Relaxed structures: HgTe

Hydrostatic pressure was applied to HgTe. The atoms and the lattice relaxed at each pressure.

HgTe (Fm-3m), unstable to distortion according to a learned potential, relaxed in r2SCAN (VASP):
{"group": "Fm-3m", "cell": {"a": 6.097}, "sites": [["Hg", "4a", 0, 0, 0], ["Te", "4b", 0, 0, 0.5]]}

HgTe (Fm-3m), unstable to distortion according to a learned potential, relaxed in WC (GPAW):
{"group": "Fm-3m", "cell": {"a": 6.016}, "sites": [["Hg", "4a", 0, 0, 0], ["Te", "4b", 0, 0, 0.5]]}

HgTe (Fm-3m), unstable to distortion according to a learned potential, relaxed in HSE06 (VASP):
{"group": "Fm-3m", "cell": {"a": 6.073}, "sites": [["Hg", "4a", 0, 0, 0], ["Te", "4b", 0, 0, 0.5]]}

HgTe (Fm-3m), at 1 GPa, relaxed in r2SCAN (VASP):
{"group": "Fm-3m", "cell": {"a": 6.061}, "sites": [["Hg", "4a", 0, 0, 0], ["Te", "4b", 0, 0, 0.5]]}

HgTe (Fm-3m), at 1 GPa, relaxed in PBEsol (Quantum ESPRESSO):
{"group": "Fm-3m", "cell": {"a": 5.976}, "sites": [["Hg", "4a", 0, 0, 0], ["Te", "4b", 0, 0, 0.5]]}

HgTe (Fm-3m), at 1 GPa, relaxed in WC (GPAW):
{"group": "Fm-3m", "cell": {"a": 5.984}, "sites": [["Hg", "4a", 0, 0, 0], ["Te", "4b", 0, 0, 0.5]]}

HgTe (Fm-3m), at 1 GPa, relaxed in HSE06 (VASP):
{"group": "Fm-3m", "cell": {"a": 6.037}, "sites": [["Hg", "4a", 0, 0, 0], ["Te", "4b", 0, 0, 0.5]]}

HgTe (Fm-3m), at 2 GPa, relaxed in r2SCAN (VASP):
{"group": "Fm-3m", "cell": {"a": 6.029}, "sites": [["Hg", "4a", 0, 0, 0], ["Te", "4b", 0, 0, 0.5]]}

HgTe (Fm-3m), at 2 GPa, relaxed in PBEsol (Quantum ESPRESSO):
{"group": "Fm-3m", "cell": {"a": 5.947}, "sites": [["Hg", "4a", 0, 0, 0], ["Te", "4b", 0, 0, 0.5]]}

HgTe (Fm-3m), at 2 GPa, relaxed in WC (GPAW):
{"group": "Fm-3m", "cell": {"a": 5.954}, "sites": [["Hg", "4a", 0, 0, 0], ["Te", "4b", 0, 0, 0.5]]}

HgTe (Fm-3m), at 2 GPa, relaxed in HSE06 (VASP):
{"group": "Fm-3m", "cell": {"a": 6.004}, "sites": [["Hg", "4a", 0, 0, 0], ["Te", "4b", 0, 0, 0.5]]}

HgTe (Fm-3m), at 3 GPa, relaxed in r2SCAN (VASP):
{"group": "Fm-3m", "cell": {"a": 5.997}, "sites": [["Hg", "4a", 0, 0, 0], ["Te", "4b", 0, 0, 0.5]]}

HgTe (Fm-3m), at 3 GPa, relaxed in PBEsol (Quantum ESPRESSO):
{"group": "Fm-3m", "cell": {"a": 5.92}, "sites": [["Hg", "4a", 0, 0, 0], ["Te", "4b", 0, 0, 0.5]]}

HgTe (Fm-3m), at 3 GPa, relaxed in WC (GPAW):
{"group": "Fm-3m", "cell": {"a": 5.927}, "sites": [["Hg", "4a", 0, 0, 0], ["Te", "4b", 0, 0, 0.5]]}

HgTe (Fm-3m), at 3 GPa, relaxed in HSE06 (VASP):
{"group": "Fm-3m", "cell": {"a": 5.974}, "sites": [["Hg", "4a", 0, 0, 0], ["Te", "4b", 0, 0, 0.5]]}

HgTe (Fm-3m), at 4 GPa, relaxed in r2SCAN (VASP):
{"group": "Fm-3m", "cell": {"a": 5.969}, "sites": [["Hg", "4a", 0, 0, 0], ["Te", "4b", 0, 0, 0.5]]}

HgTe (Fm-3m), at 4 GPa, relaxed in PBEsol (Quantum ESPRESSO):
{"group": "Fm-3m", "cell": {"a": 5.895}, "sites": [["Hg", "4a", 0, 0, 0], ["Te", "4b", 0, 0, 0.5]]}

HgTe (Fm-3m), at 4 GPa, relaxed in WC (GPAW):
{"group": "Fm-3m", "cell": {"a": 5.901}, "sites": [["Hg", "4a", 0, 0, 0], ["Te", "4b", 0, 0, 0.5]]}

HgTe (Fm-3m), at 4 GPa, relaxed in HSE06 (VASP):
{"group": "Fm-3m", "cell": {"a": 5.947}, "sites": [["Hg", "4a", 0, 0, 0], ["Te", "4b", 0, 0, 0.5]]}
